Relaxed structures: WMoO6

In WMoO6, every Mo atom was replaced by S or Te. Each began in the structure of WMoO6, and the atoms and the lattice relaxed within its symmetry.

WMoO6 (P4mm), relaxed in PW91 (SIESTA):
{"group": "P4mm", "cell": {"a": 5.342, "c": 4.051}, "sites": [["Mo", "1b", 0.5, 0.5, 0.925], ["O", "1a", 0, 0, 0.5064], ["O", "1b", 0.5, 0.5, 0.4978], ["O", "4d", 0.2504, 0.2504, 0.9999], ["W", "1a", 0, 0, 0.0711]]}

WSO6 (P4mm), unstable to distortion according to a learned potential, relaxed in PW91 (SIESTA):
{"group": "P4mm", "cell": {"a": 4.891, "c": 4.306}, "sites": [["O", "1a", 0, 0, 0.4788], ["O", "1b", 0.5, 0.5, 0.5548], ["O", "4d", 0.271, 0.271, 0.0003], ["S", "1b", 0.5, 0.5, 0.891], ["W", "1a", 0, 0, 0.0743]]}

WTeO6 (P4/mmm), unstable to distortion according to a learned potential, relaxed in r2SCAN (VASP):
{"group": "P4/mmm", "cell": {"a": 5.339, "c": 3.782}, "sites": [["O", "1b", 0, 0, 0.5], ["O", "1d", 0.5, 0.5, 0.5], ["O", "4j", 0.2509, 0.2509, 0], ["Te", "1c", 0.5, 0.5, 0], ["W", "1a", 0, 0, 0]]}
